Relaxed structures: TaNbO5

In TaNbO5, every Nb atom was replaced by V or Sb. Each began in the structure of TaNbO5, and the atoms and the lattice relaxed within its symmetry.

TaNbO5 (Cmmm), unstable to distortion according to a learned potential, relaxed in PBE (VASP):
{"group": "Cmmm", "cell": {"a": 7.467, "b": 9.636, "c": 7.467}, "sites": [["Nb", "4j", 0, 0.3031, 0.5], ["O", "2a", 0, 0, 0], ["O", "2c", 0, 0.5, 0.5], ["O", "4e", 0.25, 0.25, 0], ["O", "4f", 0.25, 0.25, 0.5], ["O", "8n", 0, 0.2502, 0.2505], ["Ta", "4i", 0, 0.197, 0]]}

TaVO5 (Cmmm), unstable to distortion according to a learned potential, relaxed in PBE (VASP):
{"group": "Cmmm", "cell": {"a": 7.348, "b": 9.238, "c": 7.245}, "sites": [["O", "2a", 0, 0, 0], ["O", "2c", 0, 0.5, 0.5], ["O", "4e", 0.25, 0.25, 0], ["O", "4f", 0.25, 0.25, 0.5], ["O", "8n", 0, 0.2625, 0.2567], ["Ta", "4i", 0, 0.2023, 0], ["V", "4j", 0, 0.3054, 0.5]]}

TaSbO5 (Cmmm), unstable to distortion according to a learned potential, relaxed in PBE (VASP):
{"group": "Cmmm", "cell": {"a": 7.534, "b": 9.385, "c": 7.525}, "sites": [["O", "2a", 0, 0, 0], ["O", "2c", 0, 0.5, 0.5], ["O", "4e", 0.25, 0.25, 0], ["O", "4f", 0.25, 0.25, 0.5], ["O", "8n", 0, 0.249, 0.2494], ["Sb", "4j", 0, 0.296, 0.5], ["Ta", "4i", 0, 0.2014, 0]]}

TaSbO5 (Cmmm), unstable to distortion according to a learned potential, relaxed in PBEsol (SIESTA):
{"group": "Cmmm", "cell": {"a": 7.524, "b": 9.362, "c": 7.52}, "sites": [["O", "2a", 0, 0, 0], ["O", "2c", 0, 0.5, 0.5], ["O", "4e", 0.25, 0.25, 0], ["O", "4f", 0.25, 0.25, 0.5], ["O", "8n", 0, 0.2436, 0.2481], ["Sb", "4j", 0, 0.2946, 0.5], ["Ta", "4i", 0, 0.2006, 0]]}

TaVO5 (Cmmm), held on the lattice of TaNbO5, relaxed in PBE (VASP):
{"group": "Cmmm", "cell": {"a": 7.467, "b": 9.636, "c": 7.467}, "sites": [["O", "2a", 0, 0, 0], ["O", "2c", 0, 0.5, 0.5], ["O", "4e", 0.25, 0.25, 0], ["O", "4f", 0.25, 0.25, 0.5], ["O", "8n", 0, 0.2573, 0.2571], ["Ta", "4i", 0, 0.1994, 0], ["V", "4j", 0, 0.3058, 0.5]]}
